Computed properties of Pb2CuTeO6 (I4/m)

This crystal was built from Sr2CuTeO6 (I4/m) by replacing Sr by Pb.

The geometry is from PBEsol (420 eV cutoff) under symmetry constraints. Single-point runs followed with the hybrid HSE06. Values from the machine-learned potential SevenNet-0 and r2SCAN+rVV10 follow a separate relaxation.

Computing times, on virtual CPUs of a shared Intel Xeon (Granite Rapids) server
Method | k-points | One run
PBEsol | 7×7×7 | 88 s on 1 CPU
r2SCAN+rVV10 | 7×7×7 | 2.4 min on 2 CPUs
HSE06 | 4×4×4 | 2.3 min on 4 CPUs
SevenNet-0 | n/a | under 1 s on 1 CPU
One run is the wall time to compute the 10-atom cell from scratch, at fixed geometry with those k-points, plus any analysis of its bands, orbitals and charges, which differs between methods.

Spin-orbit coupling is left out of the properties listed below, though the crystal holds Pb and Te. Bulk Pb2CuTeO6 was computed with parallel spins. At its relaxed geometry under PBEsol, the lower of two antiparallel starts ends within 15 meV per magnetic atom, so the true order is left open.

Tetragonal, I4/m (No. 87), with a = 5.386 Å, c = 8.882 Å
O 8h (0.192, 0.308, 0), 4e (0, 0, 0.281)
Cu 2a (0, 0, 0)
Pb 4d (0, 1/2, 1/4)
Te 2b (0, 0, 1/2)

Cu has 6 O at 1.95 to 2.49 Å; Te has 6 O at 1.95 to 1.96 Å; Pb has 8 O at 2.66 to 2.71 Å.

At 0 K, PBEsol finds it unstable against strain.

Property | Method and value
Band gap (eV) | PBEsol gives 0.29, HSE06 gives 2.44, r2SCAN+rVV10 gives 1.02
Formation energy (eV/atom) | PBEsol gives −0.991, SevenNet-0 gives −0.997
Spin moment per atom (μB) | PBEsol gives 0.10, HSE06 gives 0.10, r2SCAN+rVV10 gives 0.10
Volume per atom (Å³) | PBEsol gives 12.88, SevenNet-0 gives 13.42, r2SCAN+rVV10 gives 12.78

The PBEsol gap is so narrow that the bands may be crossed or inverted.